Orthorhombic Li2SrTaNbO7 from first principles

This crystal was built from Li2SrNb2O7 (I4/mmm) by making a 1 + 1 superlattice of Nb and Ta (001) planes, then rearranging the Ta and Nb atoms into a pattern of space group Cmmm.

How was it computed?
The geometry is from PBEsol (VASP, 520 eV cutoff) under symmetry constraints. Single-point runs followed with the hybrid HSE06@PBE (GPAW). Values from the machine-learned potential SevenNet-l3i5 follow a separate relaxation.

Computing times, on virtual CPUs of a shared server
Method | k-points | One run
PBEsol (VASP) | 4×4×4 | not given
HSE06@PBE (GPAW) | 2×2×2 | 4.2 min on 6 CPUs
SevenNet-l3i5 | n/a | 2.3 s on 1 CPU
One run is the wall time to compute the 24-atom cell from scratch, at fixed geometry with those k-points, plus any analysis of its bands, orbitals and charges, which differs between methods.

Where are the atoms?
Orthorhombic, Cmmm (No. 65), with a = 5.583 Å, b = 18.079 Å, c = 5.583 Å
Li 8m (1/4, 1/4, 0.252)
O 16r (0.250, 0.1046, 0.250), 4i (0, 0.2814, 0), 4j (0, 0.2195, 1/2), 2b (0, 1/2, 0), 2d (0, 0, 1/2)
Sr 2a (0, 0, 0), 2c (0, 1/2, 1/2)
Ta 4j (0, 0.1152, 1/2)
Nb 4i (0, 0.3847, 0)

What does the calculation predict?
Property | Method and value
Band gap (eV) | PBEsol gives 1.80, HSE06@PBE gives 3.77
Formation energy (eV/atom) | PBEsol gives −2.842, SevenNet-l3i5 gives −2.707
Volume per atom (Å³) | PBEsol gives 11.74, SevenNet-l3i5 gives 12.33
Bulk modulus (GPa) | SevenNet-l3i5 gives 109
Harmonic-mean electron mass (m_e) | PBEsol gives 0.412

In PBEsol the gap is direct in this ordered cell; the valence edge is mainly O p; the conduction edge is mainly Nb d and Ta d. mBJ in the program VASP has no result, as it failed a test of convergence.

What is known of its stability?
At 0 K, SevenNet-l3i5 finds it unstable, with imaginary vibration at the zone centre (down to 89i cm⁻¹).